Relaxed structures: Sc3As2S

In Sc3As2S, every Sc atom was replaced by La or Lu. Each began in the structure of Sc3As2S, and the atoms and the lattice relaxed within its symmetry.

Sc3As2S (P-3m1), relaxed in LDA (GPAW):
{"group": "P-3m1", "cell": {"a": 3.73, "c": 9.128}, "sites": [["As", "2d", "1/3", "2/3", 0.8291], ["S", "1b", 0, 0, 0.5], ["Sc", "1a", 0, 0, 0], ["Sc", "2d", "1/3", "2/3", 0.3383]]}

Sc3As2S (P-3m1), relaxed in revTPSS (VASP):
{"group": "P-3m1", "cell": {"a": 3.802, "c": 9.298}, "sites": [["As", "2d", "1/3", "2/3", 0.8295], ["S", "1b", 0, 0, 0.5], ["Sc", "1a", 0, 0, 0], ["Sc", "2d", "1/3", "2/3", 0.3356]]}

Sc3As2S (P-3m1), relaxed in mBEEF (VASP):
{"group": "P-3m1", "cell": {"a": 3.828, "c": 9.36}, "sites": [["As", "2d", "1/3", "2/3", 0.8294], ["S", "1b", 0, 0, 0.5], ["Sc", "1a", 0, 0, 0], ["Sc", "2d", "1/3", "2/3", 0.3343]]}

Sc3As2S (P-3m1), relaxed in HSE06 (our DFT code):
{"group": "P-3m1", "cell": {"a": 3.804, "c": 9.314}, "sites": [["As", "2d", "1/3", "2/3", 0.8291], ["S", "1b", 0, 0, 0.5], ["Sc", "1a", 0, 0, 0], ["Sc", "2d", "1/3", "2/3", 0.3345]]}

La3As2S (P-3m1), relaxed in revTPSS (VASP):
{"group": "P-3m1", "cell": {"a": 4.301, "c": 10.438}, "sites": [["As", "2d", "1/3", "2/3", 0.8276], ["La", "1a", 0, 0, 0], ["La", "2d", "1/3", "2/3", 0.3359], ["S", "1b", 0, 0, 0.5]]}

La3As2S (P-3m1), relaxed in mBEEF (VASP):
{"group": "P-3m1", "cell": {"a": 4.306, "c": 10.508}, "sites": [["As", "2d", "1/3", "2/3", 0.8275], ["La", "1a", 0, 0, 0], ["La", "2d", "1/3", "2/3", 0.3326], ["S", "1b", 0, 0, 0.5]]}

La3As2S (P-3m1), relaxed in HSE06 (our DFT code):
{"group": "P-3m1", "cell": {"a": 4.306, "c": 10.486}, "sites": [["As", "2d", "1/3", "2/3", 0.8275], ["La", "1a", 0, 0, 0], ["La", "2d", "1/3", "2/3", 0.3347], ["S", "1b", 0, 0, 0.5]]}

Lu3As2S (P-3m1), relaxed in PBEsol (our DFT code):
{"group": "P-3m1", "cell": {"a": 3.912, "c": 9.505}, "sites": [["As", "2d", "1/3", "2/3", 0.8286], ["Lu", "1a", 0, 0, 0], ["Lu", "2d", "1/3", "2/3", 0.3371], ["S", "1b", 0, 0, 0.5]]}

Lu3As2S (P-3m1), relaxed in LDA (GPAW):
{"group": "P-3m1", "cell": {"a": 3.873, "c": 9.412}, "sites": [["As", "2d", "1/3", "2/3", 0.8286], ["Lu", "1a", 0, 0, 0], ["Lu", "2d", "1/3", "2/3", 0.3376], ["S", "1b", 0, 0, 0.5]]}

Lu3As2S (P-3m1), relaxed in mBEEF (VASP):
{"group": "P-3m1", "cell": {"a": 3.924, "c": 9.61}, "sites": [["As", "2d", "1/3", "2/3", 0.8281], ["Lu", "1a", 0, 0, 0], ["Lu", "2d", "1/3", "2/3", 0.3368], ["S", "1b", 0, 0, 0.5]]}

Lu3As2S (P-3m1), relaxed in HSE06 (our DFT code):
{"group": "P-3m1", "cell": {"a": 3.969, "c": 9.656}, "sites": [["As", "2d", "1/3", "2/3", 0.8286], ["Lu", "1a", 0, 0, 0], ["Lu", "2d", "1/3", "2/3", 0.334], ["S", "1b", 0, 0, 0.5]]}

Lu3As2S (P-3m1), held on the lattice of Sc3As2S, relaxed in r2SCAN (our DFT code):
{"group": "P-3m1", "cell": {"a": 3.815, "c": 9.332}, "sites": [["As", "2d", "1/3", "2/3", 0.8287], ["Lu", "1a", 0, 0, 0], ["Lu", "2d", "1/3", "2/3", 0.3378], ["S", "1b", 0, 0, 0.5]]}

Lu3As2S (P-3m1), held on the lattice of Sc3As2S, relaxed in PBEsol (our DFT code):
{"group": "P-3m1", "cell": {"a": 3.769, "c": 9.22}, "sites": [["As", "2d", "1/3", "2/3", 0.8287], ["Lu", "1a", 0, 0, 0], ["Lu", "2d", "1/3", "2/3", 0.3397], ["S", "1b", 0, 0, 0.5]]}

Lu3As2S (P-3m1), held on the lattice of Sc3As2S, relaxed in LDA (GPAW):
{"group": "P-3m1", "cell": {"a": 3.73, "c": 9.128}, "sites": [["As", "2d", "1/3", "2/3", 0.8288], ["Lu", "1a", 0, 0, 0], ["Lu", "2d", "1/3", "2/3", 0.3402], ["S", "1b", 0, 0, 0.5]]}

Lu3As2S (P-3m1), held on the lattice of Sc3As2S, relaxed in revTPSS (VASP):
{"group": "P-3m1", "cell": {"a": 3.802, "c": 9.298}, "sites": [["As", "2d", "1/3", "2/3", 0.8287], ["Lu", "1a", 0, 0, 0], ["Lu", "2d", "1/3", "2/3", 0.3386], ["S", "1b", 0, 0, 0.5]]}

Lu3As2S (P-3m1), held on the lattice of Sc3As2S, relaxed in mBEEF (VASP):
{"group": "P-3m1", "cell": {"a": 3.827, "c": 9.364}, "sites": [["As", "2d", "1/3", "2/3", 0.8302], ["Lu", "1a", 0, 0, 0], ["Lu", "2d", "1/3", "2/3", 0.333], ["S", "1b", 0, 0, 0.5]]}

Lu3As2S (P-3m1), held on the lattice of Sc3As2S, relaxed in HSE06 (our DFT code):
{"group": "P-3m1", "cell": {"a": 3.804, "c": 9.313}, "sites": [["As", "2d", "1/3", "2/3", 0.8287], ["Lu", "1a", 0, 0, 0], ["Lu", "2d", "1/3", "2/3", 0.3375], ["S", "1b", 0, 0, 0.5]]}
